PdNiGe2Si2 (R-3m)

This crystal was modelled from CoNiGe2Si2 (R-3m; itself made from CoNiSi4 by substitution) by replacing Co by Pd.

r2SCAN: meta-GGA DFT (our DFT code), gave the structure
HISS: hybrid DFT (our DFT code), relaxed for itself
PBEsol: plane-wave DFT (our DFT code), relaxed for itself

Computing times, on virtual CPUs of a shared Intel Xeon server
Method | k-points | One run
r2SCAN (our DFT code) | 11×11×11 | 3.3 min on 1 CPU
PBEsol (our DFT code) | 11×11×11 | 2.7 min on 1 CPU
OFR2 (VASP) | 11×11×11 | not given
r2SCAN (our DFT code, second run) | 11×11×11 | 2.9 min on 1 CPU
HISS (our DFT code) | 9×9×9 | 3.9 min on 8 CPUs
RPA@r2SCAN (VASP) | n/a | not given
One run is the wall time to compute the 6-atom cell from scratch, at fixed geometry with those k-points, plus any analysis of its bands, orbitals and charges, which differs between methods. The RPA's time for a cell covers about twenty starts of its program, on the primitive cell and several k-meshes, which count as one run.

The properties listed below are for a state with no moment on Ni. HISS tends to make a metal's bands too wide and its moments too large, so a GGA is often nearer to measurement. HISS is a doubly range-separated hybrid on PBE, with exact exchange only at middle range. The density of states is a broadened average over interpolated bands, and can be 20% or more from the value at the Fermi level itself.

Property | r2SCAN | HISS | PBEsol
Formation energy (eV/atom) | −0.131 | n/a | −0.259
Volume per atom (Å³) | 15.65 | 15.32 | 15.53
Bulk modulus (GPa) | n/a | n/a | 133
Density of states at E_F (states/eV per atom) | 0.33 | 0.26 | 0.35
Shear modulus (GPa) | n/a | n/a | 24
Debye temperature from elasticity (K) | n/a | n/a | 261

It has no band gap in r2SCAN. It has none in HISS either. The machine-learned potential SevenNet-0 disagrees on the Debye temperature from elasticity, giving 180 K.

At 0 K, r2SCAN finds no imaginary vibration at the zone centre, though the machine-learned potential SevenNet-0 finds a vibration that is very soft or unstable. The RPA's numerical error is about 5 meV per atom in a crystal with a clear gap and 15 in one without, or at times three times that, so it doesn't resolve smaller differences. Its formation energies count from magnetic elements whose own energies can be 0.1 to 0.2 eV per atom off. In RPA@r2SCAN (VASP), at the r2SCAN geometry, this crystal's formation energy from the elements is −0.089 eV/atom.

data_PdNiGe2Si2
_symmetry_space_group_name_H-M 'R-3m'
_symmetry_Int_Tables_number 166
_cell_length_a 4.049
_cell_length_b 4.049
_cell_length_c 19.849
_cell_angle_alpha 90
_cell_angle_beta 90
_cell_angle_gamma 120
loop_
_atom_site_label
_atom_site_fract_x
_atom_site_fract_y
_atom_site_fract_z
Si1 0 0 0.3787
Pd1 0 0 0
Ni1 0 0 0.5
Ge1 0 0 0.128